Crystal record: Ta2Pd4Ag3 (C2/m)

Ta2Pd4Ag3 was modelled from Ta2Pd4Au3 (C2/m) by replacing Au by Ag.

PBEsol: plane-wave DFT (VASP), gave the structure
PET-OMat-S: machine-learned potential, relaxed for itself

Computing times, on virtual CPUs of a shared Intel Xeon server
Method | k-points | One run
PBEsol (VASP) | 9×9×4 | 3.6 min on 2 CPUs
PET-OMat-S | n/a | under 1 s on 1 CPU
One run is the wall time to compute the 9-atom cell from scratch, at fixed geometry with those k-points, plus any analysis of its bands, orbitals and charges, which differs between methods.

The density of states is a broadened average over interpolated bands, and can be 20% or more from the value at the Fermi level itself.

The crystal is monoclinic (C2/m). Its primitive cell in JSON:
{"lattice_angstrom": [[4.3527, -1.9572, 0.0565], [4.3527, 1.9572, 0.0565], [-2.439, 0.0, 8.177]], "species": ["Pd", "Pd", "Pd", "Pd", "Ta", "Ta", "Ag", "Ag", "Ag"], "fractional": [[0.9989, 0.9989, 0.6771], [0.0011, 0.0011, 0.3229], [0.332, 0.332, 0.109], [0.668, 0.668, 0.891], [0.331, 0.331, 0.7794], [0.669, 0.669, 0.2206], [0.0, 0.0, 0.0], [0.3341, 0.3341, 0.4448], [0.6659, 0.6659, 0.5552]]}

Method | Formation energy (eV/atom) | Volume per atom (Å³) | Bulk modulus (GPa) | Density of states at E_F (states/eV per atom)
PBEsol | −0.188 | 15.54 | n/a | 0.33
PET-OMat-S | −0.159 | 16.24 | 167 | n/a

It has no band gap in PBEsol, and the states at the Fermi level are mainly Ta d and Pd d. The force field EAM has no result, as its cell changes shape by over a third as it relaxes.

At 0 K, PET-OMat-S finds no imaginary vibration in a supercell of 72 atoms.